Relaxed structures: C22H4F8O2

Hydrostatic pressure was applied to C22H4F8O2. The atoms and the lattice relaxed at each pressure.

C22H4F8O2 (P-1), relaxed in r2SCAN+D3(BJ) (doubtful: two programs disagree under rVV10):
{"group": "P-1", "cell": {"a": 4.909, "b": 5.397, "c": 14.537, "alpha": 91.78, "beta": 92.67, "gamma": 100.54}, "sites": [["C", "2i", 0.0659, 0.6081, 0.5922], ["C", "2i", 0.1253, 0.7148, 0.6798], ["C", "2i", 0.1347, 0.2905, 0.4685], ["C", "2i", 0.1944, 0.4063, 0.5625], ["C", "2i", 0.3027, 0.5483, 0.1413], ["C", "2i", 0.313, 0.6267, 0.7407], ["C", "2i", 0.3629, 0.6555, 0.2282], ["C", "2i", 0.3767, 0.7311, 0.8307], ["C", "2i", 0.3817, 0.3178, 0.6207], ["C", "2i", 0.4335, 0.3513, 0.1114], ["C", "2i", 0.4451, 0.4254, 0.7103], ["F", "2i", 0.1217, 0.6284, 0.0841], ["F", "2i", 0.2337, 0.8413, 0.2542], ["F", "2i", 0.2509, 0.9156, 0.8607], ["F", "2i", 0.3704, 0.2496, 0.0271], ["H", "2i", 0.0243, 0.8674, 0.701], ["H", "2i", 0.4811, 0.1662, 0.5966], ["O", "2i", 0.2473, 0.1196, 0.4413]]}

C22H4F8O2 (P-1), relaxed in rVV10 (doubtful: two programs disagree under rVV10):
{"group": "P-1", "cell": {"a": 4.908, "b": 5.386, "c": 14.593, "alpha": 91.74, "beta": 92.66, "gamma": 100.55}, "sites": [["C", "2i", 0.065, 0.6079, 0.5926], ["C", "2i", 0.1245, 0.715, 0.6805], ["C", "2i", 0.1355, 0.2893, 0.4685], ["C", "2i", 0.1942, 0.4042, 0.5629], ["C", "2i", 0.3004, 0.5499, 0.1398], ["C", "2i", 0.3125, 0.6258, 0.7417], ["C", "2i", 0.362, 0.6586, 0.2268], ["C", "2i", 0.3773, 0.7314, 0.8318], ["C", "2i", 0.3817, 0.3143, 0.6215], ["C", "2i", 0.431, 0.3505, 0.1101], ["C", "2i", 0.4451, 0.4224, 0.7113], ["F", "2i", 0.1164, 0.6319, 0.0822], ["F", "2i", 0.2312, 0.8484, 0.2527], ["F", "2i", 0.2494, 0.9194, 0.862], ["F", "2i", 0.3654, 0.245, 0.0253], ["H", "2i", 0.0236, 0.8693, 0.7018], ["H", "2i", 0.4819, 0.1615, 0.5974], ["O", "2i", 0.2499, 0.1164, 0.441]]}

C22H4F8O2 (P-1), relaxed in HSE06+D3(BJ):
{"group": "P-1", "cell": {"a": 4.901, "b": 5.569, "c": 14.705, "alpha": 92.8, "beta": 93.05, "gamma": 98.32}, "sites": [["C", "2i", 0.0671, 0.6083, 0.5911], ["C", "2i", 0.1274, 0.7151, 0.6772], ["C", "2i", 0.1349, 0.2917, 0.4693], ["C", "2i", 0.1952, 0.4076, 0.5623], ["C", "2i", 0.3053, 0.5502, 0.1442], ["C", "2i", 0.3153, 0.6274, 0.7378], ["C", "2i", 0.3652, 0.6569, 0.2299], ["C", "2i", 0.3796, 0.7326, 0.8266], ["C", "2i", 0.3811, 0.3191, 0.6202], ["C", "2i", 0.4339, 0.352, 0.1154], ["C", "2i", 0.4449, 0.4263, 0.7087], ["F", "2i", 0.1269, 0.6303, 0.0871], ["F", "2i", 0.2401, 0.8431, 0.2548], ["F", "2i", 0.2576, 0.9181, 0.855], ["F", "2i", 0.3711, 0.252, 0.0325], ["H", "2i", 0.0273, 0.8677, 0.6977], ["H", "2i", 0.4791, 0.167, 0.5968], ["O", "2i", 0.2475, 0.1231, 0.443]]}

C22H4F8O2 (P-1), at 2 GPa, relaxed in r2SCAN+D3(BJ) (doubtful: two programs disagree under rVV10):
{"group": "P-1", "cell": {"a": 4.84, "b": 5.094, "c": 14.266, "alpha": 90.17, "beta": 92.22, "gamma": 102.08}, "sites": [["C", "2i", 0.0635, 0.6096, 0.5932], ["C", "2i", 0.1204, 0.7185, 0.6819], ["C", "2i", 0.1392, 0.2858, 0.4684], ["C", "2i", 0.1969, 0.403, 0.5634], ["C", "2i", 0.2937, 0.5465, 0.1371], ["C", "2i", 0.3112, 0.628, 0.7438], ["C", "2i", 0.3527, 0.6563, 0.225], ["C", "2i", 0.3722, 0.7342, 0.835], ["C", "2i", 0.3887, 0.3134, 0.6222], ["C", "2i", 0.4295, 0.345, 0.107], ["C", "2i", 0.4502, 0.4241, 0.7129], ["F", "2i", 0.1102, 0.6305, 0.0792], ["F", "2i", 0.2163, 0.8446, 0.2513], ["F", "2i", 0.2356, 0.9179, 0.8659], ["F", "2i", 0.364, 0.2368, 0.0224], ["H", "2i", 0.0148, 0.8738, 0.7033], ["H", "2i", 0.494, 0.16, 0.5978], ["O", "2i", 0.2548, 0.1093, 0.441]]}

C22H4F8O2 (P-1), at 2 GPa, relaxed in rVV10 (doubtful: two programs disagree under rVV10):
{"group": "P-1", "cell": {"a": 4.839, "b": 5.121, "c": 14.334, "alpha": 90.08, "beta": 92.1, "gamma": 101.95}, "sites": [["C", "2i", 0.0621, 0.6083, 0.5934], ["C", "2i", 0.1189, 0.7169, 0.6823], ["C", "2i", 0.14, 0.2857, 0.4685], ["C", "2i", 0.196, 0.4007, 0.5638], ["C", "2i", 0.2933, 0.5493, 0.136], ["C", "2i", 0.3096, 0.6256, 0.7444], ["C", "2i", 0.3539, 0.6603, 0.2237], ["C", "2i", 0.3719, 0.7328, 0.8355], ["C", "2i", 0.3874, 0.3096, 0.6231], ["C", "2i", 0.4281, 0.3456, 0.1064], ["C", "2i", 0.4486, 0.4201, 0.7138], ["F", "2i", 0.1071, 0.6351, 0.0778], ["F", "2i", 0.2164, 0.8525, 0.2497], ["F", "2i", 0.2341, 0.9201, 0.8662], ["F", "2i", 0.3597, 0.2331, 0.0216], ["H", "2i", 0.0134, 0.8735, 0.7035], ["H", "2i", 0.4932, 0.1555, 0.5988], ["O", "2i", 0.2573, 0.1082, 0.4409]]}

C22H4F8O2 (P-1), at 2 GPa, relaxed in HSE06+D3(BJ):
{"group": "P-1", "cell": {"a": 4.837, "b": 5.185, "c": 14.287, "alpha": 90.65, "beta": 92.27, "gamma": 100.71}, "sites": [["C", "2i", 0.0655, 0.6107, 0.5927], ["C", "2i", 0.1235, 0.7204, 0.6805], ["C", "2i", 0.1394, 0.2863, 0.4687], ["C", "2i", 0.1985, 0.4047, 0.5633], ["C", "2i", 0.2923, 0.5451, 0.1385], ["C", "2i", 0.315, 0.6307, 0.7423], ["C", "2i", 0.3508, 0.6546, 0.2258], ["C", "2i", 0.3764, 0.7379, 0.833], ["C", "2i", 0.39, 0.3155, 0.6219], ["C", "2i", 0.4277, 0.3433, 0.1088], ["C", "2i", 0.4525, 0.4269, 0.7121], ["F", "2i", 0.1098, 0.6282, 0.0808], ["F", "2i", 0.217, 0.8429, 0.2516], ["F", "2i", 0.2426, 0.9226, 0.8628], ["F", "2i", 0.3635, 0.2374, 0.0248], ["H", "2i", 0.0184, 0.8762, 0.7015], ["H", "2i", 0.4939, 0.161, 0.5979], ["O", "2i", 0.255, 0.1119, 0.4417]]}

C22H4F8O2 (P-1), at 4 GPa, relaxed in r2SCAN+D3(BJ):
{"group": "P-1", "cell": {"a": 4.844, "b": 4.881, "c": 14.112, "alpha": 88.5, "beta": 87.72, "gamma": 77.3}, "sites": [["C", "2i", 0.0621, 0.3892, 0.4066], ["C", "2i", 0.1174, 0.2784, 0.3177], ["C", "2i", 0.1427, 0.7166, 0.5311], ["C", "2i", 0.1996, 0.5982, 0.436], ["C", "2i", 0.2878, 0.4553, 0.8651], ["C", "2i", 0.3106, 0.3701, 0.255], ["C", "2i", 0.345, 0.3447, 0.7768], ["C", "2i", 0.3692, 0.2634, 0.1633], ["C", "2i", 0.395, 0.6877, 0.3766], ["C", "2i", 0.4272, 0.6596, 0.8947], ["C", "2i", 0.4548, 0.575, 0.2858], ["F", "2i", 0.1036, 0.3674, 0.9237], ["F", "2i", 0.2041, 0.1548, 0.7507], ["F", "2i", 0.2256, 0.0809, 0.1323], ["F", "2i", 0.3607, 0.7718, 0.9793], ["H", "2i", 0.0081, 0.1218, 0.2968], ["H", "2i", 0.4952, 0.1587, 0.599], ["O", "2i", 0.2596, 0.8978, 0.558]]}

C22H4F8O2 (P-1), at 4 GPa, relaxed in rVV10:
{"group": "P-1", "cell": {"a": 4.862, "b": 4.901, "c": 14.176, "alpha": 88.25, "beta": 87.74, "gamma": 77.45}, "sites": [["C", "2i", 0.0611, 0.3904, 0.4065], ["C", "2i", 0.1164, 0.28, 0.3174], ["C", "2i", 0.1434, 0.7163, 0.531], ["C", "2i", 0.1991, 0.5999, 0.4357], ["C", "2i", 0.2868, 0.4532, 0.8661], ["C", "2i", 0.3097, 0.3722, 0.2545], ["C", "2i", 0.3453, 0.342, 0.7779], ["C", "2i", 0.3695, 0.2649, 0.163], ["C", "2i", 0.3945, 0.6904, 0.3759], ["C", "2i", 0.4255, 0.6592, 0.8952], ["C", "2i", 0.4541, 0.578, 0.285], ["F", "2i", 0.1, 0.3633, 0.9249], ["F", "2i", 0.203, 0.1487, 0.7521], ["F", "2i", 0.2246, 0.0792, 0.1321], ["F", "2i", 0.3565, 0.7757, 0.9799], ["H", "2i", 0.0069, 0.1226, 0.2967], ["H", "2i", 0.4949, 0.1558, 0.5999], ["O", "2i", 0.2617, 0.8985, 0.558]]}

C22H4F8O2 (P-1), at 4 GPa, relaxed in HSE06+D3(BJ):
{"group": "P-1", "cell": {"a": 4.82, "b": 4.968, "c": 14.1, "alpha": 89.02, "beta": 87.97, "gamma": 78.29}, "sites": [["C", "2i", 0.0635, 0.3887, 0.4069], ["C", "2i", 0.1194, 0.2779, 0.3185], ["C", "2i", 0.1425, 0.7165, 0.5311], ["C", "2i", 0.2002, 0.5975, 0.4361], ["C", "2i", 0.2873, 0.4557, 0.864], ["C", "2i", 0.313, 0.3691, 0.256], ["C", "2i", 0.3445, 0.3451, 0.7761], ["C", "2i", 0.3722, 0.2613, 0.1646], ["C", "2i", 0.3947, 0.6871, 0.377], ["C", "2i", 0.4262, 0.6602, 0.8935], ["C", "2i", 0.4554, 0.574, 0.2864], ["F", "2i", 0.1036, 0.3695, 0.9222], ["F", "2i", 0.2058, 0.1555, 0.7502], ["F", "2i", 0.2312, 0.0778, 0.1345], ["F", "2i", 0.3606, 0.7705, 0.9775], ["H", "2i", 0.0108, 0.1207, 0.2977], ["H", "2i", 0.497, 0.1578, 0.5988], ["O", "2i", 0.2595, 0.895, 0.5579]]}

C22H4F8O2 (P-1), at 6 GPa, relaxed in r2SCAN+D3(BJ):
{"group": "P-1", "cell": {"a": 4.778, "b": 4.808, "c": 13.978, "alpha": 88.06, "beta": 87.5, "gamma": 76.86}, "sites": [["C", "2i", 0.2621, 0.3677, 0.1621], ["C", "2i", 0.2764, 0.116, 0.3174], ["C", "2i", 0.2821, 0.8552, 0.4691], ["C", "2i", 0.3107, 0.6019, 0.6242], ["C", "2i", 0.3378, 0.5748, 0.104], ["C", "2i", 0.3441, 0.3412, 0.7782], ["C", "2i", 0.3692, 0.3103, 0.254], ["C", "2i", 0.3886, 0.0613, 0.4065], ["C", "2i", 0.4007, 0.7991, 0.5644], ["C", "2i", 0.4247, 0.5431, 0.7153], ["C", "2i", 0.4552, 0.2846, 0.8667], ["F", "2i", 0.0798, 0.2202, 0.131], ["F", "2i", 0.153, 0.1977, 0.7522], ["F", "2i", 0.2223, 0.643, 0.0197], ["F", "2i", 0.3641, 0.1001, 0.9258], ["H", "2i", 0.1192, 0.0042, 0.2968], ["H", "2i", 0.157, 0.4892, 0.5999], ["O", "2i", 0.0984, 0.7369, 0.4424]]}

C22H4F8O2 (P-1), at 6 GPa, relaxed in rVV10:
{"group": "P-1", "cell": {"a": 4.803, "b": 4.826, "c": 14.045, "alpha": 88.07, "beta": 87.28, "gamma": 76.99}, "sites": [["C", "2i", 0.2639, 0.3676, 0.1617], ["C", "2i", 0.2784, 0.1147, 0.3171], ["C", "2i", 0.2827, 0.8544, 0.4693], ["C", "2i", 0.308, 0.6027, 0.625], ["C", "2i", 0.3385, 0.576, 0.1036], ["C", "2i", 0.3414, 0.3419, 0.7792], ["C", "2i", 0.3716, 0.3091, 0.2535], ["C", "2i", 0.39, 0.0602, 0.4063], ["C", "2i", 0.399, 0.7997, 0.5647], ["C", "2i", 0.4216, 0.5441, 0.7161], ["C", "2i", 0.4531, 0.2839, 0.8677], ["F", "2i", 0.0787, 0.2188, 0.1308], ["F", "2i", 0.1472, 0.1968, 0.7535], ["F", "2i", 0.2186, 0.6468, 0.0192], ["F", "2i", 0.3601, 0.097, 0.9269], ["H", "2i", 0.1206, 0.0027, 0.2967], ["H", "2i", 0.1543, 0.4892, 0.6009], ["O", "2i", 0.0982, 0.7348, 0.4424]]}

C22H4F8O2 (P-1), at 6 GPa, relaxed in HSE06+D3(BJ):
{"group": "P-1", "cell": {"a": 4.797, "b": 4.831, "c": 13.967, "alpha": 87.82, "beta": 88.16, "gamma": 77.66}, "sites": [["C", "2i", 0.0628, 0.388, 0.4068], ["C", "2i", 0.1179, 0.2757, 0.3182], ["C", "2i", 0.1446, 0.7182, 0.5308], ["C", "2i", 0.2018, 0.5987, 0.4357], ["C", "2i", 0.2832, 0.456, 0.8657], ["C", "2i", 0.3128, 0.3681, 0.255], ["C", "2i", 0.3395, 0.3451, 0.7774], ["C", "2i", 0.3705, 0.26, 0.1633], ["C", "2i", 0.3986, 0.6885, 0.3762], ["C", "2i", 0.4242, 0.6628, 0.8948], ["C", "2i", 0.4584, 0.5739, 0.2853], ["F", "2i", 0.0994, 0.3665, 0.9244], ["F", "2i", 0.1978, 0.1544, 0.7517], ["F", "2i", 0.2251, 0.0772, 0.133], ["F", "2i", 0.3572, 0.7762, 0.9788], ["H", "2i", 0.0068, 0.1176, 0.2977], ["H", "2i", 0.4901, 0.1562, 0.5997], ["O", "2i", 0.2626, 0.8998, 0.5574]]}
